Crystal record: Zr2SiGeS8 (Immm)

Zr2SiGeS8 was modelled from SnSiO4 (P2/m; itself made from SnO2 by substitution) by replacing Sn by Zr, then replacing O by S, then replacing 50% of the Si by Ge in an ordered pattern.

Method
The geometry is from PBE (VASP, 500 eV cutoff) under symmetry constraints. Single-point runs followed with r2SCAN (VASP). Values from the machine-learned potential PET-OMAD-S follow a separate relaxation.

Computing times, on virtual CPUs of a shared server
Method | k-points | One run
PBE (VASP) | 6×6×6 | 2.4 min on 4 CPUs
r2SCAN (VASP) | 6×6×6 | 3.1 min on 8 CPUs
PET-OMAD-S | n/a | under 1 s on 1 CPU
One run is the wall time to compute the 12-atom cell from scratch, at fixed geometry with those k-points, plus any analysis of its bands, orbitals and charges, which differs between methods.

A machine-learned potential finds that this structure, once disturbed, distorts and gains at least 22 meV per atom. The density of states is a broadened average over interpolated bands, and can be 20% or more from the value at the Fermi level itself. The formation energy's elemental references include the S8 molecule.

Structure
Orthorhombic, Immm (No. 71), with a = 7.087 Å, b = 8.333 Å, c = 8.522 Å
S 4i (0, 0, 0.294), 4j (0, 1/2, 0.209), 8n (0.261, 0.184, 0)
Ge 2a (0, 0, 0)
Si 2b (1/2, 0, 0)
Zr 4f (0.250, 1/2, 0)

Properties
Property | PBE | PET-OMAD-S | r2SCAN
Formation energy (eV/atom) | −0.769 | −0.849 | n/a
Volume per atom (Å³) | 20.97 | 20.09 | n/a
Density of states within 0.4 eV of E_F (states/eV per atom) | 0.19 | n/a | 0.15

It has no band gap in PBE, and the states at the Fermi level are mainly S p.

Stability
At 0 K, PET-OMAD-S finds it unstable, with imaginary vibration at the zone centre (down to 39i cm⁻¹).